Crystal record: Nb2VCN2 (I4mm)

Nb2VCN2 was modelled from Ti2VCN2 (I4mm; itself made from TiN by substitution) by replacing Ti by Nb.

PBEsol: plane-wave DFT, gave the structure
PET-OMAD-S: machine-learned potential, relaxed for itself

Computing times, on virtual CPUs of a shared Intel Xeon (Granite Rapids) server
Method | k-points | One run
PBEsol | 13×13×13 | 92 s on 1 CPU
r2SCAN | 13×13×13 | 2.2 min on 1 CPU
PET-OMAD-S | n/a | under 1 s on 1 CPU
One run is the wall time to compute the 6-atom cell from scratch, at fixed geometry with those k-points, plus any analysis of its bands, orbitals and charges, which differs between methods.

A machine-learned potential finds that this structure, once disturbed, distorts and gains at least 7 meV per atom. The formation energy's elemental references include diamond-cubic C. The plasma energy is the unscreened one, from the bands' slopes on the Fermi surface, which was sampled on a fine grid of its own, and not on the k-mesh. It is not the plasmon's energy, which is shifted by transitions between bands. Among metals that have been measured, Drude fits to optical data mostly come within 10% of such values for simple and noble metals. They are up to about 40% lower for transition metals and their compounds, and lower still for strongly correlated ones. The mean over directions is a root mean square. The product ρλ of resistivity and mean free path follows from the Fermi surface alone, which was sampled on a fine grid of its own, and not on the k-mesh. It assumes one mean free path λ for all electrons, and gives neither ρ nor λ by itself. The smaller it is, the less resistivity a thin film's or wire's surfaces add. As a guide to real films it is rough: among metals that have been measured, fits to resistivity against thickness match it for some, and are larger for most, at times tenfold. The mean over directions is a harmonic one, and can be far from the value in any one direction: here the values in the basal plane and along c differ by a factor of up to 1.7.

The crystal is tetragonal (I4mm). Its primitive cell in JSON:
{"lattice_angstrom": [[0.0, -3.0673, 0.0], [-3.0673, 0.0, 0.0], [1.5337, -1.5337, -6.4406]], "species": ["C", "N", "N", "Nb", "Nb", "V"], "fractional": [[0.837, 0.163, 0.3259], [0.1611, 0.8389, 0.6779], [0.5018, 0.4982, 0.9965], [0.3381, 0.6619, 0.3239], [0.6683, 0.3317, 0.6635], [0.9938, 0.0062, 0.0124]]}

Property | Method and value
Formation energy (eV/atom) | PBEsol gives −0.941, PET-OMAD-S gives −0.969
Volume per atom (Å³) | PBEsol gives 10.10, PET-OMAD-S gives 10.12
Drude plasma energy (mean over directions), in eV | PBEsol gives 6.92
Resistivity times mean free path, ρλ (mean over directions), in 10⁻¹⁶ Ω m² | PBEsol gives 5.46

It has no band gap in PBEsol, and the states at the Fermi level are mainly V d and Nb d.

At 0 K, PBEsol finds no imaginary vibration at the zone centre, though PET-OMAD-S finds it unstable, with imaginary vibration in a supercell of 24 atoms (down to 141i cm⁻¹).